Relaxed structures: PbBi

Films of PbBi with (110) faces were cut to different thicknesses. Each has the bulk's composition, and bare surfaces. Indices refer to the conventional cell of the ordered crystal (P4/mmm). On the cubic axes of the simpler crystal in which Pb and Bi aren't told apart, (110) is of the type {100}. The in-plane lattice was held at the bulk's, and all atoms relaxed.

PbBi (P4/mmm), relaxed in PBE:
{"group": "P4/mmm", "cell": {"a": 3.533, "c": 5.172}, "sites": [["Bi", "1a", 0, 0, 0], ["Pb", "1d", 0.5, 0.5, 0.5]]}

The (110) surface of PbBi (P4/mmm), 5.0 Å film, relaxed in PBE:
4
Lattice="5.172 0 0 0 4.9967 0 0 0 15.4984" pbc="T T F"
Pb 2.586 0 6.651
Bi 0 2.498 6.78
Bi 0 0 8.718
Pb 2.586 2.498 8.848
